K4MnAuO5 (Cmcm)

The starting structure is that of Na4AuCoO5 (Cmcm), with Co replaced by Mn, and Na replaced by K.

VASP relaxed the atoms and the lattice in PBE+U, with PBE PAW potentials (O, K_sv, Mn_pv, Au), a 520 eV cutoff, Gaussian smearing of 0.05 eV, U = 3.9 eV on Mn d and 4×4×2 k-points along the computed cell's own vectors. r2SCAN was run once at that geometry, with no U, from the same starting spins. The spins are collinear and spin–orbit coupling is left out, so no moment has an orbital part. An atom's moment is the part within a sphere round it, so the atoms' moments needn't add up to the cell's. In a test, such moments on V to Ni lay typically 0.2 to 0.4 μB from measured ordered moments. In a test, a search of spin orders like the one below ended with antiparallel spins for three in four known antiferromagnets, and with parallel ones for seven in eight ferromagnets.

Computing times, on virtual CPUs of a shared server
Method | k-points | Work | Runs | Total CPU time
PBE+U (VASP) | 4×4×2 | 1 cell of 22 atoms, relaxed | 3 | 83 min
r2SCAN (VASP) | 4×4×2 | 1 cell of 22 atoms, fixed geometry | 1 | 76 min
A total includes any relaxation, mostly from another method's geometry, and further runs for band edges, spin states, other properties or references, whose cells and meshes can differ.

The PBE+U formation energy is against the pure elements, each relaxed by the same method but with no U on Mn. It includes the fitted corrections of Wang et al. (2021) that the Materials Project uses: −0.687 eV for each O and −1.668 eV for each Mn. In a test on known compounds, such values lay typically 0.05 eV per atom from measured enthalpies, and over 0.18 in one case of ten. It doesn't show whether the crystal is stable against other compounds.

The crystal is orthorhombic, Cmcm (No. 63), with a = 10.441 Å, b = 6.857 Å, c = 10.583 Å. These and the sites are of the conventional cell, and the computed one has 22 atoms.

Element | Site | Position | Spin moment in PBE+U (μB) | Spin moment in r2SCAN (μB)
O | 16h | 0.3732, 0.3619, 0.1154 | −0.02 | 0.00
O | 4c | 0, 0.4919, 1/4 | 0.13 | 0.19
K | 8g | 0.1771, 0.2077, 1/4 | 0.00 | 0.00
K | 8e | 0.3482, 0, 0 | 0.00 | 0.00
Mn | 4c | 0, 0.2130, 3/4 | 3.77 | 3.60
Au | 4a | 0, 0, 0 | 0.01 | 0.01

Net spin moment of the 22-atom cell: PBE+U gives 8.00 μB, r2SCAN gives 8.00 μB
Formation energy: PBE+U gives −1.543 eV/atom
Volume: PBE+U gives 17.22 Å³ per atom

In PBE+U the state given has parallel spins, and a gap at the computed k-points. Its spins started with sizes of 5 μB on Mn. The crystal was first relaxed from a start with parallel spins, and one other pattern of signs was then tried at that geometry. The first state is the one given. The other had antiparallel spins that cancel, and lay within 1 meV per atom of Mn of it, above or below. So small a difference leaves the true order open. The relaxation kept the symmetry of the atoms and their starting spins. Any distortions of under 0.02 Å were then averaged out.